Monoclinic Sr2CdPAs from first principles

This crystal was modelled from Sr2ZnPAs (P21/m) by replacing Zn by Cd.

How was it computed?
Our DFT code relaxed the cell in HSE06, with our DFT code's soft PAW datasets, plane waves to 420 eV, Gaussian smearing of 0.02 eV, and energies, forces and stresses corrected to twice the k-points along each axis by r2SCAN's change. A copy was also relaxed with r2SCAN (our DFT code) and the machine-learned potential MACE-MPA-0.

Computing times, on virtual CPUs of a shared AMD EPYC server
Method | k-points | One run
HSE06 (our DFT code) | 3×5×3 | 80 s on 2 CPUs
r2SCAN (our DFT code) | 4×6×3 | 79 s on 1 CPU
TASK (GPAW) | 4×6×3 | not given
M05 (VASP) | 2×3×2 | not given
MACE-MPA-0 | n/a | under 1 s on 1 CPU
One run is the wall time to compute the 10-atom cell from scratch, at fixed geometry with those k-points, plus any analysis of its bands, orbitals and charges, which differs between methods. Semilocal runs correct the energies, forces and stresses of HSE06 (our DFT code) for a coarse k-mesh, and a single run's time leaves them out.

The cell's proportions changed by 24% as it relaxed. The formation energy's elemental references include orthorhombic P.

Where are the atoms?
data_Sr2CdPAs
_symmetry_space_group_name_H-M 'P21/m'
_symmetry_Int_Tables_number 11
_cell_length_a 7.089
_cell_length_b 4.47
_cell_length_c 9.055
_cell_angle_alpha 90
_cell_angle_beta 94.81
_cell_angle_gamma 90
loop_
_atom_site_label
_atom_site_fract_x
_atom_site_fract_y
_atom_site_fract_z
P1 0.2158 0.25 0.1421
Cd1 0.4871 0.25 0.353
As1 0.2879 0.25 0.6222
Sr1 0.1492 0.75 0.3589
Sr2 0.7712 0.25 0.0806

What does the calculation predict?
Property | Method and value
Band gap (eV) | HSE06 gives 1.43, r2SCAN gives 1.10
Formation energy (eV/atom) | HSE06 gives −0.977, r2SCAN gives −1.053, MACE-MPA-0 gives −0.867
Volume per atom (Å³) | HSE06 gives 28.59, r2SCAN gives 28.52, MACE-MPA-0 gives 28.98
Bulk modulus (GPa) | MACE-MPA-0 gives 42

In HSE06 the gap is direct. M05 typically makes a semiconductor's gap 0.8 eV too wide. The hybrid M05 in the program VASP disagrees on the band gap, giving 2.42 eV. LDA in the program GPAW disagrees on the band gap, giving 0.56 eV.

What is known of its stability?
At 0 K, HSE06 finds no imaginary vibration at the zone centre.